Relaxed structures: Zr2Al3C4

In Zr2Al3C4, every Zr atom was replaced by Ti or Hf. Each began in the structure of Zr2Al3C4, and the atoms and the lattice relaxed within its symmetry.

Zr2Al3C4 (P63/mmc), relaxed in LDA (CP2K):
{"group": "P6_3/mmc", "cell": {"a": 3.303, "c": 21.875}, "sites": [["Al", "2d", "1/3", "2/3", 0.75], ["Al", "4e", 0, 0, 0.1593], ["C", "2a", 0, 0, 0], ["C", "2b", 0, 0, 0.25], ["C", "4f", "1/3", "2/3", 0.6283], ["Zr", "4f", "1/3", "2/3", 0.0588]]}

Ti2Al3C4 (P63/mmc), relaxed in r2SCAN (VASP):
{"group": "P6_3/mmc", "cell": {"a": 3.242, "c": 21.25}, "sites": [["Al", "2d", "1/3", "2/3", 0.75], ["Al", "4e", 0, 0, 0.1547], ["C", "2a", 0, 0, 0], ["C", "2b", 0, 0, 0.25], ["C", "4f", "1/3", "2/3", 0.6216], ["Ti", "4f", "1/3", "2/3", 0.0549]]}

Ti2Al3C4 (P63/mmc), relaxed in PBEsol (VASP):
{"group": "P6_3/mmc", "cell": {"a": 3.235, "c": 21.144}, "sites": [["Al", "2d", "1/3", "2/3", 0.75], ["Al", "4e", 0, 0, 0.1539], ["C", "2a", 0, 0, 0], ["C", "2b", 0, 0, 0.25], ["C", "4f", "1/3", "2/3", 0.6202], ["Ti", "4f", "1/3", "2/3", 0.0546]]}

Ti2Al3C4 (P63/mmc), relaxed in LDA (CP2K):
{"group": "P6_3/mmc", "cell": {"a": 3.194, "c": 20.899}, "sites": [["Al", "2d", "1/3", "2/3", 0.75], ["Al", "4e", 0, 0, 0.154], ["C", "2a", 0, 0, 0], ["C", "2b", 0, 0, 0.25], ["C", "4f", "1/3", "2/3", 0.6205], ["Ti", "4f", "1/3", "2/3", 0.0549]]}

Hf2Al3C4 (P63/mmc), relaxed in r2SCAN (VASP):
{"group": "P6_3/mmc", "cell": {"a": 3.32, "c": 22.02}, "sites": [["Al", "2d", "1/3", "2/3", 0.75], ["Al", "4e", 0, 0, 0.1588], ["C", "2a", 0, 0, 0], ["C", "2b", 0, 0, 0.25], ["C", "4f", "1/3", "2/3", 0.6271], ["Hf", "4f", "1/3", "2/3", 0.0578]]}

Hf2Al3C4 (P63/mmc), relaxed in PBEsol (VASP):
{"group": "P6_3/mmc", "cell": {"a": 3.315, "c": 21.954}, "sites": [["Al", "2d", "1/3", "2/3", 0.75], ["Al", "4e", 0, 0, 0.1582], ["C", "2a", 0, 0, 0], ["C", "2b", 0, 0, 0.25], ["C", "4f", "1/3", "2/3", 0.6262], ["Hf", "4f", "1/3", "2/3", 0.0576]]}

Ti2Al3C4 (P63/mmc), held on the lattice of Zr2Al3C4, relaxed in r2SCAN (VASP):
{"group": "P6_3/mmc", "cell": {"a": 3.348, "c": 22.213}, "sites": [["Al", "2d", "1/3", "2/3", 0.75], ["Al", "4e", 0, 0, 0.1536], ["C", "2a", 0, 0, 0], ["C", "2b", 0, 0, 0.25], ["C", "4f", "1/3", "2/3", 0.6211], ["Ti", "4f", "1/3", "2/3", 0.054]]}

Ti2Al3C4 (P63/mmc), held on the lattice of Zr2Al3C4, relaxed in PBEsol (VASP):
{"group": "P6_3/mmc", "cell": {"a": 3.339, "c": 22.106}, "sites": [["Al", "2d", "1/3", "2/3", 0.75], ["Al", "4e", 0, 0, 0.1526], ["C", "2a", 0, 0, 0], ["C", "2b", 0, 0, 0.25], ["C", "4f", "1/3", "2/3", 0.6195], ["Ti", "4f", "1/3", "2/3", 0.0536]]}
